Relaxed structures: CaMg2S3O12

In CaMg2S3O12, a fraction x of the Ca atoms was replaced by Pb. Every composition used one cell of 36 atoms with 2 of these sites, and the atoms and the lattice relaxed.

CaMg2S3O12 (P63/m), relaxed in r2SCAN (VASP):
{"group": "P6_3/m", "cell": {"a": 8.301, "c": 7.368}, "sites": [["Ca", "2b", 0, 0, 0], ["Mg", "4f", "1/3", "2/3", 0.5492], ["O", "6h", 0.0438, 0.84, 0.75], ["O", "6h", 0.1253, 0.6013, 0.75], ["O", "12i", 0.1444, 0.44, 0.0857], ["S", "6h", 0.0333, 0.3634, 0.25]]}

CaPbMg4S6O24 (P-3), relaxed in PBE (VASP):
{"group": "P-3", "cell": {"a": 8.578, "c": 7.534}, "sites": [["Ca", "1a", 0, 0, 0], ["Mg", "2d", "1/3", "2/3", 0.0545], ["Mg", "2d", "1/3", "2/3", 0.459], ["O", "6g", 0.0246, 0.1999, 0.232], ["O", "6g", 0.1325, 0.5193, 0.2558], ["O", "6g", 0.1365, 0.6753, 0.9154], ["O", "6g", 0.1414, 0.6974, 0.5911], ["Pb", "1b", 0, 0, 0.5], ["S", "6g", 0.0341, 0.6628, 0.7548]]}
